Relaxed structures: KLaTi2O6

Biaxial strain was applied to KLaTi2O6 in the (001) plane. Positive strain is tensile. The atoms and the rest of the lattice relaxed, so that the only stress is the imposed one.

KLaTi2O6 (I-42m), -1.5% biaxial strain in the (001) plane, relaxed in PBEsol:
{"group": "I-42m", "cell": {"a": 5.381, "c": 7.939}, "sites": [["K", "2a", 0, 0, 0], ["La", "2b", 0, 0, 0.5], ["O", "4c", 0, 0.5, 0], ["O", "8i", 0.21, 0.21, 0.7364], ["Ti", "4d", 0, 0.5, 0.25]]}

KLaTi2O6 (I-42m), +1.5% biaxial strain in the (001) plane, relaxed in PBEsol:
{"group": "I-42m", "cell": {"a": 5.545, "c": 7.76}, "sites": [["K", "2a", 0, 0, 0], ["La", "2b", 0, 0, 0.5], ["O", "4c", 0, 0.5, 0], ["O", "8i", 0.2177, 0.2177, 0.737], ["Ti", "4d", 0, 0.5, 0.25]]}

KLaTi2O6 (I-42m), +3% biaxial strain in the (001) plane, relaxed in PBEsol:
{"group": "I-42m", "cell": {"a": 5.627, "c": 7.688}, "sites": [["K", "2a", 0, 0, 0], ["La", "2b", 0, 0, 0.5], ["O", "4c", 0, 0.5, 0], ["O", "8i", 0.22, 0.22, 0.7371], ["Ti", "4d", 0, 0.5, 0.25]]}

KLaTi2O6 (I-42m), +3% biaxial strain in the (001) plane, other dimensions held, relaxed in PBEsol:
{"group": "I-42m", "cell": {"a": 5.627, "c": 7.843}, "sites": [["K", "2a", 0, 0, 0], ["La", "2b", 0, 0, 0.5], ["O", "4c", 0, 0.5, 0], ["O", "8i", 0.2176, 0.2176, 0.736], ["Ti", "4d", 0, 0.5, 0.25]]}
